Relaxed structures: Cs2MoHgF6

In Cs2MoHgF6, every Hg atom was replaced by Na or Zn. Each began in the structure of Cs2MoHgF6, and the atoms and the lattice relaxed within its symmetry.

Cs2MoHgF6 (Fm-3m), spin-polarized, unstable to distortion according to a learned potential, relaxed in PBE:
{"group": "Fm-3m", "cell": {"a": 10.021}, "sites": [["Cs", "8c", 0.25, 0.25, 0.25], ["F", "24e", 0, 0, 0.197], ["Hg", "4b", 0, 0, 0.5], ["Mo", "4a", 0, 0, 0]]}

Cs2MoNaF6 (Fm-3m), spin-polarized, relaxed in PBE:
{"group": "Fm-3m", "cell": {"a": 8.999}, "sites": [["Cs", "8c", 0.25, 0.25, 0.25], ["F", "24e", 0, 0, 0.2315], ["Mo", "4a", 0, 0, 0], ["Na", "4b", 0, 0, 0.5]]}
